Relaxed structures: Na2TlPO4

In Na2TlPO4, every P atom was replaced by As or Sb. Each began in the structure of Na2TlPO4, and the atoms and the lattice relaxed within its symmetry.

Na2TlPO4 (I-42m), relaxed in MS1 (VASP):
{"group": "I-42m", "cell": {"a": 5.625, "c": 7.463}, "sites": [["Na", "4d", 0, 0.5, 0.25], ["O", "8i", 0.1596, 0.1596, 0.3796], ["P", "2b", 0, 0, 0.5], ["Tl", "2a", 0, 0, 0]]}

Na2TlPO4 (I-42m), relaxed in LAK (VASP):
{"group": "I-42m", "cell": {"a": 5.6, "c": 7.418}, "sites": [["Na", "4d", 0, 0.5, 0.25], ["O", "8i", 0.1597, 0.1597, 0.3788], ["P", "2b", 0, 0, 0.5], ["Tl", "2a", 0, 0, 0]]}

Na2TlAsO4 (I-42m), relaxed in PBEsol (VASP):
{"group": "I-42m", "cell": {"a": 5.765, "c": 7.467}, "sites": [["As", "2b", 0, 0, 0.5], ["Na", "4d", 0, 0.5, 0.25], ["O", "8i", 0.1736, 0.1736, 0.3686], ["Tl", "2a", 0, 0, 0]]}

Na2TlAsO4 (I-42m), relaxed in r2SCAN (VASP):
{"group": "I-42m", "cell": {"a": 5.742, "c": 7.506}, "sites": [["As", "2b", 0, 0, 0.5], ["Na", "4d", 0, 0.5, 0.25], ["O", "8i", 0.1724, 0.1724, 0.3695], ["Tl", "2a", 0, 0, 0]]}

Na2TlAsO4 (I-42m), relaxed in MS1 (VASP):
{"group": "I-42m", "cell": {"a": 5.737, "c": 7.71}, "sites": [["As", "2b", 0, 0, 0.5], ["Na", "4d", 0, 0.5, 0.25], ["O", "8i", 0.1739, 0.1739, 0.3715], ["Tl", "2a", 0, 0, 0]]}

Na2TlAsO4 (I-42m), relaxed in LAK (VASP):
{"group": "I-42m", "cell": {"a": 5.74, "c": 7.635}, "sites": [["As", "2b", 0, 0, 0.5], ["Na", "4d", 0, 0.5, 0.25], ["O", "8i", 0.1724, 0.1724, 0.3703], ["Tl", "2a", 0, 0, 0]]}

Na2TlSbO4 (I-42m), relaxed in PBEsol (VASP):
{"group": "I-42m", "cell": {"a": 5.893, "c": 7.688}, "sites": [["Na", "4d", 0, 0.5, 0.25], ["O", "8i", 0.1898, 0.1898, 0.3618], ["Sb", "2b", 0, 0, 0.5], ["Tl", "2a", 0, 0, 0]]}

Na2TlSbO4 (I-42m), relaxed in r2SCAN (VASP):
{"group": "I-42m", "cell": {"a": 5.884, "c": 7.718}, "sites": [["Na", "4d", 0, 0.5, 0.25], ["O", "8i", 0.1878, 0.1878, 0.3613], ["Sb", "2b", 0, 0, 0.5], ["Tl", "2a", 0, 0, 0]]}

Na2TlSbO4 (I-42m), relaxed in MS1 (VASP):
{"group": "I-42m", "cell": {"a": 5.862, "c": 8.026}, "sites": [["Na", "4d", 0, 0.5, 0.25], ["O", "8i", 0.1895, 0.1895, 0.3651], ["Sb", "2b", 0, 0, 0.5], ["Tl", "2a", 0, 0, 0]]}

Na2TlSbO4 (I-42m), relaxed in LAK (VASP):
{"group": "I-42m", "cell": {"a": 5.879, "c": 7.882}, "sites": [["Na", "4d", 0, 0.5, 0.25], ["O", "8i", 0.1871, 0.1871, 0.3619], ["Sb", "2b", 0, 0, 0.5], ["Tl", "2a", 0, 0, 0]]}

Na2TlAsO4 (I-42m), held on the lattice of Na2TlPO4, relaxed in HSE06 (VASP):
{"group": "I-42m", "cell": {"a": 5.617, "c": 7.483}, "sites": [["As", "2b", 0, 0, 0.5], ["Na", "4d", 0, 0.5, 0.25], ["O", "8i", 0.1748, 0.1748, 0.3703], ["Tl", "2a", 0, 0, 0]]}

Na2TlAsO4 (I-42m), held on the lattice of Na2TlPO4, relaxed in PBEsol (VASP):
{"group": "I-42m", "cell": {"a": 5.623, "c": 7.307}, "sites": [["As", "2b", 0, 0, 0.5], ["Na", "4d", 0, 0.5, 0.25], ["O", "8i", 0.1773, 0.1773, 0.3668], ["Tl", "2a", 0, 0, 0]]}

Na2TlAsO4 (I-42m), held on the lattice of Na2TlPO4, relaxed in r2SCAN (VASP):
{"group": "I-42m", "cell": {"a": 5.603, "c": 7.337}, "sites": [["As", "2b", 0, 0, 0.5], ["Na", "4d", 0, 0.5, 0.25], ["O", "8i", 0.1758, 0.1758, 0.3674], ["Tl", "2a", 0, 0, 0]]}

Na2TlAsO4 (I-42m), held on the lattice of Na2TlPO4, relaxed in MS1 (VASP):
{"group": "I-42m", "cell": {"a": 5.625, "c": 7.462}, "sites": [["As", "2b", 0, 0, 0.5], ["Na", "4d", 0, 0.5, 0.25], ["O", "8i", 0.1767, 0.1767, 0.3683], ["Tl", "2a", 0, 0, 0]]}

Na2TlAsO4 (I-42m), held on the lattice of Na2TlPO4, relaxed in LAK (VASP):
{"group": "I-42m", "cell": {"a": 5.604, "c": 7.408}, "sites": [["As", "2b", 0, 0, 0.5], ["Na", "4d", 0, 0.5, 0.25], ["O", "8i", 0.1756, 0.1756, 0.3673], ["Tl", "2a", 0, 0, 0]]}
